Crystal record: CrAsO4 (I-4)

CrAsO4 was built from AlAsO4 (I-4) by replacing Al by Cr.

Method
PBE: plane-wave DFT, gave the structure
CHGNet 0.3.0: machine-learned potential, relaxed for itself
r2SCAN: meta-GGA DFT, relaxed for itself

Computing times, on virtual CPUs of a shared Intel Xeon (Granite Rapids) server
Method | k-points | One run
PBE | 9×9×9 | 2.4 min on 2 CPUs
r2SCAN | 9×9×9 | 1.8 min on 2 CPUs
HSE03 | 5×5×5 | 3.4 min on 2 CPUs
CHGNet 0.3.0 | n/a | under 1 s on 1 CPU
One run is the wall time to compute the 6-atom cell from scratch, at fixed geometry with those k-points, plus any analysis of its bands, orbitals and charges, which differs between methods.

The cell's proportions changed by 28% as it relaxed. A machine-learned potential finds that this structure, once disturbed, distorts and gains at least 92 meV per atom. The density of states is a broadened average over interpolated bands, and can be 20% or more from the value at the Fermi level itself. Bulk CrAsO4 was computed with parallel spins. At its relaxed geometry under PBE, the lower of two antiparallel starts ends within 15 meV per magnetic atom, so the true order is left open.

Structure
The crystal is tetragonal (I-4). Its primitive cell in fractional coordinates:
a, b, c = 5.173, 5.173, 5.173 Å; α, β, γ = 113.52°, 113.52°, 101.65°
O 0.8274 0.2338 0.8469
O 0.7662 0.6131 0.5936
O 0.3869 0.9805 0.1531
O 0.0195 0.1726 0.4064
Cr 0 0 0
As 0.75 0.25 0.5

Stability
At 0 K, PBE finds it unstable, with imaginary vibration at the zone centre (down to 460i cm⁻¹).

Properties
Property | PBE | CHGNet 0.3.0 | r2SCAN
Formation energy (eV/atom) | −1.310 | n/a | −1.493
Spin moment per atom (μB) | 0.50 | n/a | 0.50
Volume per atom (Å³) | 17.52 | 16.14 | 16.03
Bulk modulus (GPa) | n/a | 21 | n/a
Density of states at E_F (states/eV per atom) | 0.67 | n/a | 0.68
Highest phonon at Γ (cm⁻¹) | 781 | 782 | n/a

It has no band gap in PBE, and the states at the Fermi level are mainly Cr d and O p.